Relaxed structures: Cd3HgS4

One point defect at a time was put into Cd3HgS4: S vacancy (site 3 of 4); Cd vacancy (site 2 of 3); Hg-on-Cd antisite (site 3 of 3). The perfect cell has 32 atoms. Its lattice was held, and the atoms relaxed.

A neutral S vacancy (site 3 of 4) in Cd3HgS4 (P3m1), 32-atom cell, relaxed in PBEsol (VASP):
{"group": "P3m1", "cell": {"a": 8.28, "c": 13.469}, "sites": [["Cd", "1b", "1/3", "2/3", 0.2494], ["Cd", "1b", "1/3", "2/3", 0.8049], ["Cd", "1c", "2/3", "1/3", 0.0011], ["Cd", "3d", 0.1768, 0.3535, 0.9877], ["Cd", "3d", 0.3281, 0.1641, 0.2456], ["Cd", "3d", 0.3343, 0.1672, 0.7464], ["Hg", "1c", "2/3", "1/3", 0.4904], ["Hg", "3d", 0.1691, 0.3383, 0.5102], ["S", "1b", "1/3", "2/3", 0.4368], ["S", "1c", "2/3", "1/3", 0.1894], ["S", "1c", "2/3", "1/3", 0.6828], ["S", "3d", 0.1691, 0.3382, 0.1783], ["S", "3d", 0.1751, 0.3502, 0.7002], ["S", "3d", 0.3256, 0.1628, 0.436], ["S", "3d", 0.3349, 0.1675, 0.9364]]}

A neutral Cd vacancy (site 2 of 3) in Cd3HgS4 (P3m1), 32-atom cell, spin-polarized, relaxed in PBEsol (VASP):
{"group": "P3m1", "cell": {"a": 8.28, "c": 13.469}, "sites": [["Cd", "1c", "2/3", "1/3", 0.2438], ["Cd", "1c", "2/3", "1/3", 0.7538], ["Cd", "3d", 0.0082, 0.5041, 0.997], ["Cd", "3d", 0.1607, 0.3214, 0.2438], ["Cd", "3d", 0.1665, 0.333, 0.7586], ["Hg", "1a", 0, 0, 0.5034], ["Hg", "3d", 0.0005, 0.5003, 0.5016], ["S", "1a", 0, 0, 0.1753], ["S", "1a", 0, 0, 0.6907], ["S", "1c", "2/3", "1/3", 0.4353], ["S", "1c", "2/3", "1/3", 0.9414], ["S", "3d", 0.0012, 0.5006, 0.6905], ["S", "3d", 0.0021, 0.5011, 0.1877], ["S", "3d", 0.1618, 0.3237, 0.9429], ["S", "3d", 0.1662, 0.3324, 0.4354]]}

A neutral Hg-on-Cd antisite (site 3 of 3) in Cd3HgS4 (P3m1), 32-atom cell, relaxed in PBEsol (VASP):
{"group": "P3m1", "cell": {"a": 8.28, "c": 13.469}, "sites": [["Cd", "1a", 0, 0, 0.2484], ["Cd", "1b", "1/3", "2/3", 0.9999], ["Cd", "3d", 0.0002, 0.5001, 0.2487], ["Cd", "3d", 0.0003, 0.5002, 0.7509], ["Cd", "3d", 0.3342, 0.1671, 0.0002], ["Hg", "1a", 0, 0, 0.7515], ["Hg", "1b", "1/3", "2/3", 0.5012], ["Hg", "3d", 0.3332, 0.1666, 0.5002], ["S", "1a", 0, 0, 0.4365], ["S", "1a", 0, 0, 0.941], ["S", "1b", "1/3", "2/3", 0.1878], ["S", "1b", "1/3", "2/3", 0.6903], ["S", "3d", 0, 0.5, 0.9389], ["S", "3d", 0.0004, 0.5002, 0.4367], ["S", "3d", 0.3336, 0.1668, 0.1881], ["S", "3d", 0.3351, 0.1676, 0.6894]]}
